Relaxed structures: AlB2P3

Hydrostatic pressure was applied to AlB2P3. The atoms and the lattice relaxed at each pressure.

AlB2P3 (Cmcm), at 1 GPa, relaxed in rev-vdW-DF2 (VASP):
{"group": "Cmcm", "cell": {"a": 3.376, "b": 18.298, "c": 6.706}, "sites": [["Al", "4c", 0, 0.1712, 0.75], ["B", "4c", 0, 0.1548, 0.25], ["B", "4c", 0, 0.4946, 0.75], ["P", "4c", 0, 0.0536, 0.25], ["P", "4c", 0, 0.2964, 0.75], ["P", "4c", 0, 0.4046, 0.25]]}

AlB2P3 (Cmcm), at 2 GPa, relaxed in rev-vdW-DF2 (VASP):
{"group": "Cmcm", "cell": {"a": 3.368, "b": 18.273, "c": 6.538}, "sites": [["Al", "4c", 0, 0.1712, 0.75], ["B", "4c", 0, 0.1546, 0.25], ["B", "4c", 0, 0.4946, 0.75], ["P", "4c", 0, 0.0536, 0.25], ["P", "4c", 0, 0.2964, 0.75], ["P", "4c", 0, 0.4047, 0.25]]}
